Relaxed structures from a DFT study of Cd on Bi's site in SrBi2Ta2O9 (Cmc21)

They can include metastable forms and reference structures, such as a clean host or a free molecule. Learned potentials proposed many of the starting structures, and made any amorphous part.

A periodic cell (Bi35CdO162Sr18Ta36, charge +1), relaxed in r2SCAN:
252
Lattice="12.5713 8.3291 0 12.5713 -8.3291 0 0 0 -16.6749" pbc="T T T"
Bi 17.667 -1.28 -16.348
Bi 7.479 -1.201 -16.327
Bi 20.125 1.539 -16.299
Bi 17.622 4.294 -16.319
Bi 7.691 4.405 -16.286
Cd 5.185 1.652 -16.218
O 10.289 -2.668 -15.501
O 14.665 -2.723 -15.486
O 2.041 0.047 -15.503
O 23.026 0.079 -15.522
O 14.711 2.822 -15.499
O 10.432 2.874 -15.529
O 10.844 -5.49 -15.386
O 14.228 -5.517 -15.396
O 14.26 0.024 -15.396
O 10.889 0.062 -15.415
O 10.963 5.618 -15.413
O 14.285 5.591 -15.408
O 18.858 -2.779 -15.109
O 6.298 -2.73 -15.097
O 18.881 0.04 -15.111
O 18.827 2.814 -15.099
O 6.21 0.004 -15.005
O 6.775 2.709 -14.763
O 3.966 1.742 -14.228
O 12.474 -1.654 -14.104
O 21.177 1.753 -14.122
O 12.6 3.921 -14.133
O 16.524 4.508 -14.07
O 8.71 4.681 -14.137
O 12.543 -7.17 -14.047
Sr 12.569 -4.182 -13.98
Ta 14.694 -1.377 -14.013
Ta 10.495 -1.348 -14.005
O 16.518 -1.06 -14.033
O 8.629 -0.658 -14.048
Ta 2.142 1.396 -14.034
Sr 12.584 1.41 -14.016
Ta 23.039 1.39 -14.004
Ta 10.533 4.208 -14.024
Ta 14.657 4.167 -14.011
Sr 12.611 6.979 -13.995
Bi 7.547 -4.396 -13.507
Bi 17.726 -4.415 -13.485
Bi 4.955 -1.694 -13.536
Bi 20.156 -1.6 -13.484
Bi 7.328 1.057 -13.464
Bi 17.638 1.164 -13.549
O 10.352 -2.81 -12.725
O 14.588 -2.829 -12.719
O 2.144 -0.074 -12.733
O 23.004 -0.076 -12.727
O 14.615 2.699 -12.713
O 10.558 2.757 -12.749
O 10.826 -5.593 -12.623
O 14.307 -5.609 -12.633
O 10.932 -0.037 -12.621
O 14.217 -0.042 -12.627
O 10.945 5.528 -12.63
O 14.258 5.503 -12.629
O 6.288 -2.919 -12.308
O 18.883 -2.937 -12.316
O 6.154 -0.193 -12.251
O 18.874 -0.125 -12.293
O 18.841 2.632 -12.326
O 6.274 2.533 -12.22
O 8.599 1.129 -11.718
O 16.53 -4.477 -11.38
O 21.213 -1.821 -11.355
O 8.59 -4.559 -11.321
O 12.528 -3.947 -11.317
O 3.926 -1.85 -11.314
O 16.51 1.003 -11.309
Ta 10.499 1.4 -11.271
O 12.578 7.213 -11.287
Sr 12.568 -6.929 -11.226
Ta 10.443 -4.18 -11.232
Ta 14.679 -4.181 -11.245
Sr 12.554 -1.422 -11.197
Ta 14.69 1.355 -11.231
O 12.492 1.631 -11.229
Sr 12.578 4.153 -11.208
Ta 10.489 6.919 -11.229
Ta 14.667 6.929 -11.222
Bi 7.476 -1.331 -10.685
Bi 17.61 -1.255 -10.723
Bi 20.093 1.533 -10.725
Bi 17.566 4.288 -10.734
Bi 4.981 1.503 -10.609
Bi 7.579 4.301 -10.648
O 2.16 0.076 -9.951
O 14.666 2.841 -9.96
O 10.329 2.85 -9.974
O 14.285 -5.5 -9.853
O 10.431 -2.712 -9.947
O 14.641 -2.716 -9.948
O 10.685 0.062 -9.864
O 23.013 0.063 -9.949
O 10.837 -5.508 -9.839
O 14.247 0.047 -9.848
O 10.873 5.593 -9.844
O 14.239 5.599 -9.834
O 6.264 -2.725 -9.546
O 18.85 -2.691 -9.533
O 6.275 0.08 -9.528
O 18.857 0.069 -9.526
O 18.82 2.834 -9.532
O 6.282 2.852 -9.489
O 12.576 -7.185 -8.551
O 12.523 -1.588 -8.555
O 16.494 -1.033 -8.552
Ta 14.647 -1.384 -8.453
O 8.552 -1.094 -8.497
Ta 23.024 1.398 -8.45
O 21.177 1.748 -8.511
O 3.934 1.775 -8.489
O 12.525 3.883 -8.55
Ta 14.649 4.166 -8.453
O 16.496 4.523 -8.542
O 8.609 4.567 -8.543
Ta 14.636 -6.931 -8.437
Sr 12.55 -4.144 -8.442
Ta 10.413 -1.389 -8.443
Sr 12.534 1.361 -8.431
Ta 10.47 4.163 -8.447
Sr 12.549 6.952 -8.427
Bi 17.59 1.204 -7.955
Bi 7.529 -4.36 -7.937
Bi 17.584 -4.343 -7.92
Bi 4.987 -1.585 -7.887
Bi 20.104 -1.563 -7.933
Bi 7.519 1.196 -7.889
O 10.457 -2.865 -7.173
O 14.621 -2.849 -7.171
O 2.087 -0.08 -7.173
O 23.046 -0.081 -7.171
O 10.428 2.687 -7.181
O 14.639 2.695 -7.172
O 10.877 -5.612 -7.063
O 14.235 -5.602 -7.059
O 10.823 -0.058 -7.064
O 14.246 -0.055 -7.065
O 10.861 5.492 -7.06
O 14.232 5.489 -7.067
O 6.28 -2.894 -6.75
O 18.822 2.667 -6.755
O 18.83 -2.872 -6.742
O 6.224 -0.095 -6.724
O 18.85 -0.1 -6.748
O 6.292 2.685 -6.727
O 8.611 -4.569 -5.785
O 16.491 -4.546 -5.78
O 3.922 -1.783 -5.801
O 21.182 -1.764 -5.76
O 16.5 1 -5.766
Ta 10.463 -4.186 -5.665
Ta 14.64 -4.183 -5.662
O 12.547 -3.926 -5.723
O 8.59 1.011 -5.749
Ta 10.449 1.368 -5.662
Ta 14.654 1.361 -5.67
O 12.538 1.609 -5.732
Ta 10.456 6.924 -5.665
Ta 14.634 6.923 -5.665
O 12.569 7.177 -5.731
Sr 12.544 -6.958 -5.639
Sr 12.545 -1.403 -5.646
Sr 12.558 4.136 -5.644
Bi 17.587 -1.228 -5.17
Bi 20.103 1.547 -5.178
Bi 7.519 4.308 -5.164
Bi 17.587 4.311 -5.157
Bi 7.512 -1.216 -5.123
Bi 5.002 1.56 -5.143
O 10.432 -2.712 -4.391
O 14.676 -2.709 -4.387
O 2.106 0.071 -4.388
O 23.019 0.067 -4.389
O 14.668 2.842 -4.395
O 10.436 2.855 -4.405
O 10.855 -5.513 -4.277
O 14.238 -5.509 -4.281
O 10.838 0.039 -4.279
O 14.255 0.04 -4.28
O 10.869 5.597 -4.285
O 14.265 5.592 -4.282
O 6.272 -2.696 -3.969
O 18.845 -2.676 -3.977
O 18.871 0.068 -3.971
O 6.278 2.868 -3.963
O 18.833 2.851 -3.984
O 6.226 0.082 -3.938
O 12.559 -1.642 -2.961
O 8.593 -1.044 -2.97
O 16.504 -1.005 -2.971
O 3.921 1.804 -2.988
O 21.174 1.773 -2.986
O 12.56 3.91 -2.959
O 16.514 4.532 -2.975
O 8.611 4.554 -2.98
O 12.554 -7.198 -2.941
Ta 14.649 -6.928 -2.881
Sr 12.539 -4.158 -2.857
Ta 10.443 -1.382 -2.883
Ta 14.655 -1.39 -2.885
Sr 12.554 1.386 -2.873
Ta 23.023 1.4 -2.879
Ta 10.462 4.173 -2.893
Ta 14.665 4.165 -2.893
Sr 12.559 6.943 -2.877
Bi 20.106 -1.572 -2.453
Bi 7.537 -4.349 -2.396
Bi 5.008 -1.552 -2.374
Bi 17.584 1.197 -2.393
Bi 17.592 -4.365 -2.323
Bi 7.492 1.247 -2.333
O 10.443 -2.857 -1.608
O 14.676 -2.859 -1.591
O 2.135 -0.075 -1.615
O 22.971 -0.089 -1.617
O 10.438 2.693 -1.627
O 14.682 2.696 -1.607
O 10.848 -5.61 -1.492
O 14.224 -5.595 -1.498
O 10.863 -0.052 -1.508
O 14.245 -0.056 -1.503
O 10.866 5.494 -1.509
O 14.262 5.503 -1.512
O 6.307 -2.853 -1.189
O 18.861 -2.831 -1.178
O 18.874 -0.102 -1.208
O 6.318 2.717 -1.168
O 18.823 2.69 -1.196
O 6.207 -0.073 -1.143
O 8.601 -4.584 -0.229
O 16.5 -4.632 -0.185
O 3.944 -1.788 -0.199
O 8.614 0.98 -0.217
O 16.512 0.975 -0.232
O 12.566 1.636 -0.178
O 12.558 7.193 -0.226
Sr 12.549 -6.947 -0.081
Ta 10.445 -4.167 -0.091
Ta 14.67 -4.203 -0.101
O 12.522 -3.908 -0.138
O 21.22 -1.872 -0.126
Sr 12.559 -1.402 -0.108
Ta 10.458 1.376 -0.114
Ta 14.672 1.361 -0.118
Sr 12.583 4.148 -0.119
Ta 10.502 6.926 -0.115
Ta 14.676 6.92 -0.121

A periodic cell (Bi15CdO72Sr8Ta16, charge +1), relaxed in r2SCAN:
112
Lattice="0 0 -11.1166 0 11.1055 -5.5583 12.5713 -2.7764 0" pbc="T T T"
O 10.504 8.39 -15.531
O 1.72 8.362 -15.419
O 6.3 8.371 -15.134
O 8.651 4.574 -14.177
O 3.974 7.189 -14.163
O 0.006 6.714 -14.056
Ta 10.488 4.174 -14.016
Ta 2.11 6.953 -14.021
Sr 0.023 9.729 -13.99
Bi 5.084 9.539 -13.581
Bi 7.577 6.697 -13.527
O 10.47 2.678 -12.749
O 2.117 5.468 -12.744
O 10.442 8.237 -12.746
O 1.78 2.744 -12.618
O 10.854 5.491 -12.622
O 1.749 8.284 -12.632
O 6.284 5.314 -12.488
O 6.327 8.213 -12.335
O 4.622 3.048 -11.921
O 8.599 1.009 -11.297
O 0.049 4.423 -11.277
O 8.625 6.511 -11.321
O 12.553 7.174 -11.334
Sr 0.018 1.364 -11.202
Ta 10.427 1.369 -11.231
Ta 2 4.167 -11.23
Ta 10.489 6.93 -11.233
Sr 0.006 6.959 -11.233
O 3.961 9.328 -11.228
Ta 2.127 9.7 -11.23
O 4.051 4.115 -11.037
Bi 7.547 -1.238 -10.699
Bi 5.004 7.138 -10.737
Cd 5.102 1.378 -10.624
Bi 7.629 4.367 -10.649
O 10.464 2.861 -9.981
O 2.144 5.614 -9.953
O 2.107 0.045 -9.944
O 10.891 0.055 -9.852
O 1.724 2.799 -9.861
O 10.919 5.608 -9.851
O 1.677 8.356 -9.855
O 10.437 8.415 -9.948
O 6.305 5.674 -9.575
O 6.299 8.443 -9.563
O 6.269 -0.048 -9.441
O 6.469 2.885 -9.442
O 8.641 -1.066 -8.601
O 3.991 1.736 -8.572
O 8.674 4.617 -8.634
O 3.96 7.35 -8.577
Ta 10.493 -1.39 -8.46
O 0.014 1.154 -8.496
Ta 2.159 1.392 -8.459
Ta 10.531 4.172 -8.456
O 0.009 6.659 -8.527
Ta 2.115 6.953 -8.452
Sr 0.01 4.136 -8.406
Sr 0.028 9.737 -8.442
Bi 5.113 3.954 -8.098
Bi 7.534 1.229 -7.969
Bi 7.57 6.806 -7.975
Bi 5.022 9.582 -7.982
O 2.148 -0.077 -7.164
O 10.42 2.692 -7.199
O 2.149 5.479 -7.169
O 10.417 8.241 -7.192
O 10.841 -0.064 -7.068
O 1.763 2.721 -7.07
O 10.905 5.485 -7.069
O 1.705 8.272 -7.077
O 6.283 -0.143 -6.77
O 6.319 5.461 -6.829
O 6.309 8.277 -6.798
O 6.321 2.683 -6.734
O 12.564 1.605 -5.786
O 8.644 6.506 -5.772
O 3.96 9.332 -5.792
O 0.013 9.958 -5.777
O 8.616 1.003 -5.726
Sr 0.012 1.379 -5.687
Ta 10.463 1.367 -5.678
Ta 2.119 4.14 -5.678
Ta 10.497 6.912 -5.676
Ta 2.108 9.709 -5.685
O 3.959 3.775 -5.594
Sr 0.021 6.909 -5.646
Bi 7.523 -1.261 -5.294
Bi 5.023 7.139 -5.28
Bi 5.023 1.607 -5.161
Bi 7.576 4.335 -5.241
O 2.028 0.05 -4.377
O 10.495 2.841 -4.404
O 2.053 5.599 -4.388
O 10.882 0.04 -4.286
O 1.649 2.803 -4.291
O 10.913 5.595 -4.295
O 6.272 5.646 -4.08
O 6.323 0.078 -4.016
O 6.256 2.929 -3.875
O 3.942 1.722 -3.119
O 12.544 -1.615 -2.897
Ta 10.529 -1.376 -2.884
O 8.638 -0.88 -2.902
Ta 2.128 1.409 -2.91
Sr 0.002 4.19 -2.907
Bi 4.905 4.287 -2.745
Bi 7.627 1.006 -2.502
O 2.134 -0.068 -1.62
O 10.896 -0.036 -1.486
O 6.222 0.012 -1.203

A periodic cell (Bi15CdO72Sr8Ta16, charge +1), relaxed in r2SCAN:
112
Lattice="0 0 -11.1166 0 11.1055 -5.5583 12.5713 -2.7764 0" pbc="T T T"
O 10.489 8.375 -15.524
O 1.714 8.36 -15.404
O 6.342 8.41 -15.093
O 8.631 4.497 -14.153
O 3.969 7.301 -14.147
Ta 10.482 4.166 -13.99
O 0.027 6.7 -14.023
Ta 2.115 6.934 -14.002
Sr 0.017 9.7 -13.978
Bi 4.975 3.935 -13.555
Bi 5.036 9.56 -13.551
Bi 7.541 6.691 -13.537
O 10.454 2.692 -12.697
O 2.197 5.445 -12.733
O 10.413 8.23 -12.736
O 1.669 2.705 -12.629
O 10.853 5.49 -12.612
O 1.735 8.252 -12.612
O 6.463 2.742 -12.425
O 6.291 8.194 -12.355
O 6.259 5.399 -12.325
O 3.94 3.583 -11.402
O 0.063 4.396 -11.282
O 8.616 6.529 -11.29
O 12.558 7.161 -11.315
O 3.955 9.329 -11.291
Sr 0.004 1.368 -11.212
Ta 10.439 1.354 -11.196
Ta 2.102 4.122 -11.229
Sr 12.567 4.139 -11.221
Ta 10.469 6.914 -11.215
Ta 2.106 9.687 -11.227
O 8.64 0.988 -11.048
Bi 5.04 7.053 -10.856
Bi 7.588 4.341 -10.674
Bi 7.598 -1.132 -10.619
Cd 4.898 1.671 -10.586
O 2.098 0.058 -9.944
O 10.521 2.839 -9.917
O 2.22 5.596 -9.944
O 10.451 8.394 -9.95
O 10.94 0.021 -9.828
O 1.709 2.792 -9.826
O 10.895 5.58 -9.833
O 1.68 8.346 -9.847
O 6.268 5.669 -9.56
O 6.257 8.403 -9.625
O 6.19 0.084 -9.549
O 6.402 2.93 -9.395
O 8.618 -1.094 -8.715
O 12.535 -1.645 -8.459
Ta 10.507 -1.411 -8.456
O 3.956 1.752 -8.472
O 8.646 4.589 -8.543
O 0.04 6.655 -8.493
O 3.943 7.427 -8.528
Ta 2.127 1.39 -8.438
Sr 12.563 1.359 -8.421
Ta 10.477 4.166 -8.433
Ta 2.055 6.925 -8.446
Sr 0.009 9.723 -8.433
Bi 7.413 1.329 -8.111
Bi 4.896 9.334 -8.097
Bi 5.034 4.024 -7.982
Bi 7.55 6.808 -7.977
O 2.11 -0.108 -7.178
O 2.163 5.457 -7.176
O 10.413 8.233 -7.187
O 1.685 2.7 -7.056
O 10.391 2.696 -7.144
O 10.919 5.476 -7.057
O 1.706 8.263 -7.061
O 10.715 -0.068 -7.04
O 6.288 -0.105 -6.812
O 6.26 2.683 -6.761
O 6.279 5.481 -6.797
O 6.278 8.288 -6.843
O 12.555 1.613 -5.797
O 8.633 6.518 -5.788
O 3.957 9.32 -5.794
O 0.006 9.95 -5.76
Sr 12.551 -1.419 -5.656
O 3.932 3.718 -5.721
Ta 2.082 4.124 -5.664
Ta 10.492 6.907 -5.678
Ta 2.107 9.7 -5.673
Ta 10.46 1.366 -5.645
Sr 0.014 6.913 -5.622
O 8.603 1.07 -5.377
Bi 7.516 -1.258 -5.27
Bi 4.956 1.557 -5.251
Bi 7.558 4.38 -5.248
Bi 5.041 7.152 -5.167
O 2.076 0.05 -4.388
O 10.552 2.825 -4.352
O 2.08 5.597 -4.389
O 10.932 0.031 -4.27
O 1.623 2.806 -4.294
O 10.885 5.581 -4.28
O 6.283 0.06 -4.036
O 6.315 2.799 -4.039
O 6.268 5.609 -4.007
O 8.619 -0.947 -3.051
O 3.897 1.85 -3.096
Bi 7.726 1.296 -3
O 12.545 -1.654 -2.921
Ta 10.47 -1.379 -2.89
Ta 2.075 1.398 -2.896
Sr 12.56 1.398 -2.847
O 2.139 -0.086 -1.625
O 10.826 -0.055 -1.479
O 6.12 1.289 -1.373

A periodic cell (Bi15CdO72Sr8Ta16, charge +1), relaxed in HSE06:
112
Lattice="0 0 -11.1166 0 11.1055 -5.5583 12.5713 -2.7764 0" pbc="T T T"
O 1.67 8.358 -15.454
O 10.332 8.432 -15.517
O 6.26 8.399 -15.093
O 12.544 3.898 -14.134
O 8.625 4.538 -14.114
O 3.904 7.296 -14.132
Ta 10.482 4.183 -14.036
Ta 2.061 6.937 -14.039
Sr 0.006 9.742 -14.038
Bi 7.517 6.722 -13.473
Bi 4.952 9.434 -13.472
Bi 5.015 3.927 -13.34
O 10.459 2.724 -12.764
O 10.324 8.315 -12.756
O 1.659 2.757 -12.675
O 2.088 5.494 -12.737
O 10.874 5.534 -12.691
O 1.66 8.298 -12.69
O 6.316 5.413 -12.307
O 6.235 8.148 -12.321
O 6.251 2.617 -12.244
O 8.642 0.988 -11.352
O 12.542 7.238 -11.398
O 3.888 9.308 -11.371
Sr 12.544 -1.377 -11.262
O 12.552 1.648 -11.33
O 3.899 3.711 -11.315
O 8.659 6.454 -11.281
Sr 0.003 6.937 -11.27
Ta 10.507 6.961 -11.269
Ta 2.074 9.723 -11.272
Ta 10.483 1.404 -11.244
Ta 2.074 4.148 -11.246
Bi 7.488 -1.212 -10.676
Bi 5.05 7.02 -10.686
Cd 5.198 1.653 -10.58
Bi 7.74 4.429 -10.645
O 2.02 0.049 -9.955
O 10.43 2.873 -9.989
O 2.103 5.601 -9.958
O 10.466 8.39 -9.973
O 10.904 0.056 -9.908
O 1.628 2.803 -9.89
O 10.961 5.626 -9.925
O 1.668 8.387 -9.905
O 6.295 5.538 -9.556
O 6.26 8.374 -9.564
O 6.251 0.024 -9.433
O 6.875 2.664 -9.125
O 3.936 1.726 -8.697
O 8.743 4.726 -8.625
O 0.009 6.729 -8.636
O 3.911 7.318 -8.551
O 12.475 -1.637 -8.537
Ta 10.513 -1.325 -8.467
O 8.656 -0.606 -8.525
Ta 2.133 1.42 -8.513
Sr 0.017 4.209 -8.483
Ta 10.571 4.24 -8.484
Ta 2.069 6.985 -8.487
Sr 12.568 7.018 -8.478
Bi 7.342 1.042 -7.886
Bi 5.207 3.899 -7.882
Bi 7.589 6.726 -7.847
Bi 4.989 9.487 -7.826
O 2.097 -0.027 -7.201
O 10.605 2.794 -7.219
O 1.99 5.53 -7.182
O 10.508 8.293 -7.187
O 10.939 -0.013 -7.106
O 1.695 2.76 -7.134
O 10.935 5.56 -7.113
O 1.637 8.318 -7.12
O 6.346 5.351 -6.764
O 6.212 -0.217 -6.712
O 6.258 2.491 -6.651
O 6.256 8.173 -6.724
O 8.638 1.194 -6.239
O 3.949 3.88 -5.875
O 8.656 6.545 -5.859
O 3.879 9.346 -5.819
Sr 0.008 1.42 -5.687
Ta 10.516 1.424 -5.749
O 12.505 1.618 -5.71
Ta 2.13 4.164 -5.726
Sr 12.563 4.155 -5.687
Ta 10.487 6.962 -5.677
O 12.529 7.213 -5.712
Ta 2.043 9.712 -5.692
Bi 5.045 7.047 -5.11
Bi 7.483 -1.329 -5.041
Bi 5.013 1.479 -5.015
Bi 7.551 4.248 -5.034
O 2.071 0.056 -4.407
O 10.681 0.066 -4.367
O 1.734 2.825 -4.358
O 10.375 2.856 -4.444
O 2.082 5.605 -4.418
O 10.856 5.605 -4.328
O 6.294 0.079 -3.967
O 6.326 5.662 -3.991
O 6.252 2.862 -3.931
O 12.541 -1.547 -3.058
O 8.582 -1.131 -2.974
O 3.905 1.725 -2.961
Ta 10.438 -1.357 -2.913
Ta 2.057 1.415 -2.913
Sr 12.548 1.38 -2.93
Bi 7.49 1.205 -2.213
O 2 -0.041 -1.627
O 10.849 -0.014 -1.574
O 6.252 -0.158 -1.116

A periodic cell (Bi15CdO72Sr8Ta16, charge -1), relaxed in HSE06:
112
Lattice="0 0 -11.1166 0 11.1055 -5.5583 12.5713 -2.7764 0" pbc="T T T"
O 10.494 8.377 -15.525
O 1.67 8.354 -15.43
O 6.245 8.455 -15.123
O 3.912 7.3 -14.155
O 8.654 4.541 -14.135
O 0 6.681 -14.081
Ta 10.488 4.174 -14.019
Ta 2.083 6.942 -14.017
Sr 0.008 9.737 -14.004
Bi 7.517 6.753 -13.46
Bi 5.054 9.583 -13.509
Bi 5.005 3.953 -13.419
O 10.462 2.702 -12.744
O 2.11 5.471 -12.737
O 10.488 8.253 -12.749
O 1.648 2.724 -12.647
O 10.891 5.5 -12.646
O 1.692 8.275 -12.648
O 6.261 8.217 -12.359
O 6.268 2.671 -12.316
O 6.283 5.438 -12.322
O 3.898 3.68 -11.35
O 8.66 6.591 -11.357
O 8.64 1.012 -11.325
O 12.561 1.636 -11.319
O 3.922 9.342 -11.341
O 0.011 9.966 -11.335
Sr 12.557 -1.41 -11.219
Ta 10.484 1.377 -11.237
Ta 2.081 4.131 -11.238
Sr 0.008 6.925 -11.231
Ta 10.495 6.931 -11.243
Ta 2.091 9.71 -11.248
Bi 7.497 -1.166 -10.67
Bi 7.553 4.351 -10.655
Bi 5.04 7.169 -10.71
Cd 5.14 1.656 -10.648
O 2.073 0.04 -9.963
O 10.46 2.837 -9.96
O 2.114 5.592 -9.963
O 10.492 8.384 -9.962
O 10.884 0.038 -9.87
O 1.649 2.809 -9.87
O 10.913 5.59 -9.879
O 1.683 8.36 -9.878
O 6.31 5.726 -9.57
O 6.253 8.495 -9.568
O 6.27 0.089 -9.486
O 6.452 2.997 -9.376
O 8.655 -1.046 -8.583
O 3.922 1.771 -8.638
O 8.692 4.622 -8.567
O 0.004 6.674 -8.56
O 3.916 7.323 -8.573
O 12.569 -1.635 -8.533
Ta 10.49 -1.383 -8.462
Ta 2.113 1.402 -8.481
Ta 10.508 4.18 -8.46
Ta 2.087 6.947 -8.466
Sr 0.008 9.731 -8.456
Sr -0.001 4.161 -8.436
Bi 7.482 1.234 -7.957
Bi 5.082 3.964 -7.972
Bi 7.541 6.764 -7.916
Bi 5.02 9.544 -7.894
O 2.117 -0.07 -7.194
O 10.469 2.71 -7.186
O 2.092 5.482 -7.184
O 10.479 8.25 -7.189
O 10.871 -0.052 -7.086
O 1.706 2.72 -7.094
O 10.925 5.497 -7.085
O 1.67 8.27 -7.095
O 6.278 -0.115 -6.767
O 6.237 2.622 -6.751
O 6.328 5.403 -6.805
O 6.247 8.194 -6.786
O 8.647 1.014 -5.754
O 12.566 1.613 -5.772
O 3.916 3.777 -5.751
O 8.665 6.541 -5.805
O 3.905 9.308 -5.795
O 0.004 9.957 -5.773
Sr 0.002 1.379 -5.679
Ta 10.474 1.373 -5.682
Ta 2.093 4.144 -5.684
Sr 0.006 6.904 -5.662
Ta 10.496 6.92 -5.686
Ta 2.071 9.697 -5.682
Bi 7.528 -1.155 -5.125
Bi 5.016 1.593 -5.126
Bi 7.519 4.342 -5.13
Bi 5.021 7.121 -5.136
O 2.091 0.057 -4.4
O 10.491 2.834 -4.4
O 2.074 5.602 -4.4
O 10.887 0.032 -4.309
O 1.671 2.805 -4.313
O 10.901 5.585 -4.311
O 6.289 0.152 -3.982
O 6.251 2.912 -3.987
O 6.31 5.693 -4.017
O 12.569 -1.643 -2.978
O 8.647 -1.037 -3.017
O 3.904 1.782 -2.992
Ta 10.48 -1.379 -2.903
Ta 2.07 1.397 -2.898
Sr 12.562 1.394 -2.894
Bi 7.481 1.234 -2.305
O 2.101 -0.078 -1.63
O 10.876 -0.052 -1.525
O 6.243 -0.102 -1.187

A periodic cell (Bi15CdO72Sr8Ta16, net moment 1 μB), relaxed in HSE06:
112
Lattice="0 0 -11.1166 0 11.1055 -5.5583 12.5713 -2.7764 0" pbc="T T T"
O 10.424 8.404 -15.524
O 1.668 8.356 -15.44
O 6.252 8.455 -15.109
O 12.561 3.899 -14.101
O 8.648 4.541 -14.129
O 3.909 7.308 -14.147
Ta 10.489 4.178 -14.023
Ta 2.072 6.94 -14.027
Sr 0.009 9.741 -14.014
Bi 7.523 6.742 -13.452
Bi 4.999 9.512 -13.48
Bi 5.014 3.954 -13.391
O 10.459 2.705 -12.759
O 10.437 8.274 -12.758
O 1.659 2.737 -12.659
O 2.109 5.481 -12.739
O 10.883 5.508 -12.659
O 1.68 8.282 -12.665
O 6.264 2.653 -12.291
O 6.298 5.424 -12.316
O 6.246 8.18 -12.339
O 3.905 9.312 -11.354
O 0.002 9.982 -11.36
O 8.645 1.005 -11.329
O 12.561 1.643 -11.328
O 3.905 3.699 -11.336
O 8.661 6.559 -11.33
Ta 10.497 6.944 -11.252
Ta 2.082 9.715 -11.256
Sr 12.557 -1.398 -11.234
Ta 10.489 1.387 -11.242
Ta 2.082 4.139 -11.242
Sr 0.01 6.931 -11.243
Bi 7.504 -1.174 -10.678
Bi 5.032 7.11 -10.696
Cd 5.147 1.669 -10.63
Bi 7.617 4.361 -10.642
O 2.05 0.041 -9.959
O 10.453 2.856 -9.979
O 2.113 5.596 -9.96
O 10.489 8.39 -9.969
O 10.902 0.048 -9.887
O 1.646 2.807 -9.88
O 10.932 5.606 -9.895
O 1.679 8.368 -9.887
O 6.303 5.658 -9.559
O 6.25 8.452 -9.565
O 6.28 0.091 -9.466
O 6.57 2.917 -9.307
O 3.929 1.752 -8.671
O 8.713 4.661 -8.588
O 0.01 6.695 -8.578
O 3.916 7.327 -8.564
O 12.544 -1.635 -8.537
Ta 10.514 -1.36 -8.464
O 8.67 -0.854 -8.538
Ta 2.123 1.408 -8.493
Sr 0.018 4.181 -8.458
Ta 10.534 4.203 -8.472
Ta 2.082 6.959 -8.472
Sr 0.007 9.752 -8.462
Bi 7.427 1.131 -7.894
Bi 5.14 3.946 -7.944
Bi 7.564 6.744 -7.893
Bi 5.008 9.517 -7.859
O 2.118 -0.055 -7.195
O 10.516 2.738 -7.209
O 2.068 5.499 -7.181
O 10.481 8.262 -7.193
O 10.918 -0.038 -7.097
O 1.708 2.735 -7.108
O 10.928 5.519 -7.095
O 1.663 8.289 -7.104
O 6.34 5.381 -6.791
O 6.264 8.19 -6.758
O 6.233 -0.169 -6.735
O 6.257 2.572 -6.717
O 8.641 1.064 -5.986
O 12.541 1.622 -5.761
O 3.934 3.807 -5.771
O 8.664 6.534 -5.823
O 12.555 7.195 -5.753
O 3.896 9.318 -5.796
Sr 0.009 1.389 -5.681
Ta 10.517 1.397 -5.716
Ta 2.119 4.149 -5.699
Sr 0.007 6.921 -5.673
Ta 10.494 6.934 -5.683
Ta 2.063 9.704 -5.684
Bi 7.498 -1.237 -5.084
Bi 5.012 1.557 -5.064
Bi 7.544 4.323 -5.083
Bi 5.034 7.106 -5.12
O 2.089 0.054 -4.401
O 10.444 2.841 -4.424
O 2.075 5.602 -4.406
O 10.802 0.05 -4.335
O 1.687 2.813 -4.331
O 10.887 5.595 -4.316
O 6.296 0.13 -3.968
O 6.258 2.899 -3.959
O 6.318 5.692 -4.003
O 12.559 -1.607 -3.007
O 8.623 -1.076 -3.005
O 3.905 1.765 -2.991
Ta 10.464 -1.376 -2.906
Ta 2.063 1.403 -2.904
Sr 12.558 1.387 -2.906
Bi 7.492 1.223 -2.261
O 2.068 -0.063 -1.629
O 10.867 -0.042 -1.545
O 6.257 -0.13 -1.154
